Cubic SrIrSi from first principles

The starting structure is a calculated one from the Alexandria database (agm002188320).

How was it computed?
We optimised the atoms and lattice with plane-wave r2SCAN in our DFT code, keeping the symmetry. We then ran the hybrid HSE06 (our DFT code) on the result. For comparison we relaxed it with PBEsol (our DFT code) and the machine-learned potential PET-MAD-S 1.6.

Computing times, on virtual CPUs of a shared AMD EPYC server
Method | k-points | One run
r2SCAN (our DFT code) | 5×5×5 | 45 s on 1 CPU
r2SCAN (VASP) | 5×5×5 | not given
PBEsol (our DFT code) | 5×5×5 | 28 s on 1 CPU
r2SCAN+D3(BJ) (our DFT code) | 5×5×5 | 24 s on 1 CPU
HSE06 (our DFT code) | 5×5×5 | 2 min on 6 CPUs
HSEsol (our DFT code) | 5×5×5 | 48 s on 6 CPUs
PET-MAD-S 1.6 | n/a | under 1 s on 1 CPU
One run is the wall time to compute the 12-atom cell from scratch, at fixed geometry with those k-points, plus any analysis of its bands, orbitals and charges, which differs between methods.

HSE06 tends to make a metal's bands too wide and its moments too large, so a GGA is often nearer to measurement. The density of states is a broadened average over interpolated bands, and can be 20% or more from the value at the Fermi level itself.

What does the calculation predict?
Formation energy (eV/atom): r2SCAN gives −0.791, PBEsol gives −0.677, PET-MAD-S 1.6 gives −0.874
Volume per atom (Å³): r2SCAN gives 22.67, PBEsol gives 22.25, PET-MAD-S 1.6 gives 22.60
Bulk modulus (GPa): PBEsol gives 90, PET-MAD-S 1.6 gives 98
Density of states within 0.4 eV of E_F (states/eV per atom): r2SCAN gives 0.56, HSE06 gives 0.50, PBEsol gives 0.60
Shear modulus (GPa): PBEsol gives 17, PET-MAD-S 1.6 gives 30
Debye temperature from elasticity (K): PBEsol gives 179, PET-MAD-S 1.6 gives 235

It has no band gap in r2SCAN. It has none in HSE06 or HSEsol either.

What is known of its stability?
At 0 K, PBEsol finds no imaginary vibration at the zone centre.

Where are the atoms?
The crystal is cubic (P213). Its primitive cell in extended XYZ format, in Å:
12
Lattice="6.4799 0 0 0 6.4799 0 0 0 6.4799" pbc="T T T"
Si 2.609 2.609 2.609
Si 0.631 3.871 5.849
Si 5.849 0.631 3.871
Si 3.871 5.849 0.631
Sr 0.711 0.711 0.711
Sr 2.529 5.769 3.951
Sr 3.951 2.529 5.769
Sr 5.769 3.951 2.529
Ir 5.432 5.432 5.432
Ir 4.288 1.048 2.192
Ir 2.192 4.288 1.048
Ir 1.048 2.192 4.288